Relaxed structures: Y2InGaO6

Hydrostatic pressure was applied to Y2InGaO6. The atoms and the lattice relaxed at each pressure.

Y2InGaO6 (R3), relaxed in r2SCAN (VASP):
{"group": "R3", "cell": {"a": 5.515, "c": 14.621}, "sites": [["Ga", "3a", 0, 0, 0.6009], ["In", "3a", 0, 0, 0.3902], ["O", "9b", 0.0308, 0.3348, 0.6657], ["O", "9b", 0.0612, 0.6792, 0.1716], ["Y", "3a", 0, 0, 0.1075], ["Y", "3a", 0, 0, 0.8896]]}

Y2InGaO6 (R3), relaxed in LAK (VASP):
{"group": "R3", "cell": {"a": 5.556, "c": 14.757}, "sites": [["Ga", "3a", 0, 0, 0.398], ["In", "3a", 0, 0, 0.6094], ["O", "9b", 0.0013, 0.3633, 0.668], ["O", "9b", 0.0116, 0.7271, 0.4954], ["Y", "3a", 0, 0, 0.1102], ["Y", "3a", 0, 0, 0.8922]]}

Y2InGaO6 (R3), at 4 GPa, relaxed in r2SCAN (VASP):
{"group": "R3", "cell": {"a": 5.485, "c": 14.438}, "sites": [["Ga", "3a", 0, 0, 0.6012], ["In", "3a", 0, 0, 0.3893], ["O", "9b", 0.0313, 0.3344, 0.666], ["O", "9b", 0.0622, 0.68, 0.1719], ["Y", "3a", 0, 0, 0.1076], ["Y", "3a", 0, 0, 0.8884]]}

Y2InGaO6 (R3), at 4 GPa, relaxed in PBEsol (Quantum ESPRESSO):
{"group": "R3", "cell": {"a": 5.461, "c": 14.391}, "sites": [["Ga", "3a", 0, 0, 0.3985], ["In", "3a", 0, 0, 0.6108], ["O", "9b", 0.0032, 0.3659, 0.6673], ["O", "9b", 0.0129, 0.7282, 0.495], ["Y", "3a", 0, 0, 0.1116], ["Y", "3a", 0, 0, 0.8923]]}

Y2InGaO6 (R3), at 4 GPa, relaxed in LAK (VASP):
{"group": "R3", "cell": {"a": 5.525, "c": 14.589}, "sites": [["Ga", "3a", 0, 0, 0.3982], ["In", "3a", 0, 0, 0.6101], ["O", "9b", 0.0009, 0.3637, 0.6677], ["O", "9b", 0.0123, 0.728, 0.4952], ["Y", "3a", 0, 0, 0.1111], ["Y", "3a", 0, 0, 0.892]]}

Y2InGaO6 (R3), at 8 GPa, relaxed in r2SCAN (VASP):
{"group": "R3", "cell": {"a": 5.46, "c": 14.261}, "sites": [["Ga", "3a", 0, 0, 0.6015], ["In", "3a", 0, 0, 0.3885], ["O", "9b", 0.0318, 0.3342, 0.6662], ["O", "9b", 0.0632, 0.6808, 0.1721], ["Y", "3a", 0, 0, 0.1078], ["Y", "3a", 0, 0, 0.8871]]}

Y2InGaO6 (R3), at 8 GPa, relaxed in PBEsol (Quantum ESPRESSO):
{"group": "R3", "cell": {"a": 5.437, "c": 14.202}, "sites": [["Ga", "3a", 0, 0, 0.3982], ["In", "3a", 0, 0, 0.6117], ["O", "9b", 0.0029, 0.3664, 0.667], ["O", "9b", 0.0136, 0.7293, 0.4948], ["Y", "3a", 0, 0, 0.113], ["Y", "3a", 0, 0, 0.892]]}

Y2InGaO6 (R3), at 8 GPa, relaxed in LAK (VASP):
{"group": "R3", "cell": {"a": 5.499, "c": 14.403}, "sites": [["Ga", "3a", 0, 0, 0.3977], ["In", "3a", 0, 0, 0.6112], ["O", "9b", 0.0008, 0.3643, 0.6674], ["O", "9b", 0.013, 0.729, 0.4949], ["Y", "3a", 0, 0, 0.1124], ["Y", "3a", 0, 0, 0.8918]]}

Y2InGaO6 (R3), at 12 GPa, relaxed in r2SCAN (VASP):
{"group": "R3", "cell": {"a": 5.438, "c": 14.088}, "sites": [["Ga", "3a", 0, 0, 0.3982], ["In", "3a", 0, 0, 0.6125], ["O", "9b", 0.0008, 0.3658, 0.6668], ["O", "9b", 0.0148, 0.7308, 0.4943], ["Y", "3a", 0, 0, 0.1142], ["Y", "3a", 0, 0, 0.8918]]}

Y2InGaO6 (R3), at 12 GPa, relaxed in PBEsol (Quantum ESPRESSO):
{"group": "R3", "cell": {"a": 5.416, "c": 14.02}, "sites": [["Ga", "3a", 0, 0, 0.6022], ["In", "3a", 0, 0, 0.3873], ["O", "9b", 0.0337, 0.3361, 0.6667], ["O", "9b", 0.0636, 0.6809, 0.1721], ["Y", "3a", 0, 0, 0.1085], ["Y", "3a", 0, 0, 0.8856]]}

Y2InGaO6 (R3), at 12 GPa, relaxed in LAK (VASP):
{"group": "R3", "cell": {"a": 5.478, "c": 14.206}, "sites": [["Ga", "3a", 0, 0, 0.3977], ["In", "3a", 0, 0, 0.6125], ["O", "9b", 0.0006, 0.3651, 0.667], ["O", "9b", 0.0138, 0.7301, 0.4946], ["Y", "3a", 0, 0, 0.1138], ["Y", "3a", 0, 0, 0.8913]]}

Y2InGaO6 (R3), at 16 GPa, relaxed in r2SCAN (VASP):
{"group": "R3", "cell": {"a": 5.421, "c": 13.909}, "sites": [["Ga", "3a", 0, 0, 0.6023], ["In", "3a", 0, 0, 0.3866], ["O", "9b", 0.0331, 0.3341, 0.6669], ["O", "9b", 0.065, 0.6821, 0.1726], ["Y", "3a", 0, 0, 0.1086], ["Y", "3a", 0, 0, 0.8843]]}

Y2InGaO6 (R3), at 16 GPa, relaxed in PBEsol (Quantum ESPRESSO):
{"group": "R3", "cell": {"a": 5.399, "c": 13.831}, "sites": [["Ga", "3a", 0, 0, 0.3973], ["In", "3a", 0, 0, 0.6137], ["O", "9b", 0.0027, 0.3677, 0.6664], ["O", "9b", 0.0148, 0.7312, 0.4943], ["Y", "3a", 0, 0, 0.1159], ["Y", "3a", 0, 0, 0.891]]}

Y2InGaO6 (R3), at 16 GPa, relaxed in LDA (VASP):
{"group": "R3", "cell": {"a": 5.368, "c": 13.723}, "sites": [["Ga", "3a", 0, 0, 0.3974], ["In", "3a", 0, 0, 0.6142], ["O", "9b", 0.0022, 0.3686, 0.6664], ["O", "9b", 0.0159, 0.7324, 0.4939], ["Y", "3a", 0, 0, 0.1165], ["Y", "3a", 0, 0, 0.8911]]}

Y2InGaO6 (R3), at 16 GPa, relaxed in LAK (VASP):
{"group": "R3", "cell": {"a": 5.457, "c": 14.057}, "sites": [["Ga", "3a", 0, 0, 0.3976], ["In", "3a", 0, 0, 0.6127], ["O", "9b", 0.0005, 0.3655, 0.6668], ["O", "9b", 0.0144, 0.7308, 0.4944], ["Y", "3a", 0, 0, 0.1149], ["Y", "3a", 0, 0, 0.8911]]}
